Relaxed structures: PbS

In PbS, every S atom was replaced by Se or Te. Each began in the structure of PbS, and the atoms and the lattice relaxed within its symmetry.

PbSe (Fm-3m), held on the lattice of PbS, relaxed in PBEsol (VASP):
{"group": "Fm-3m", "cell": {"a": 5.902}, "sites": [["Pb", "4a", 0, 0, 0], ["Se", "4b", 0, 0, 0.5]]}
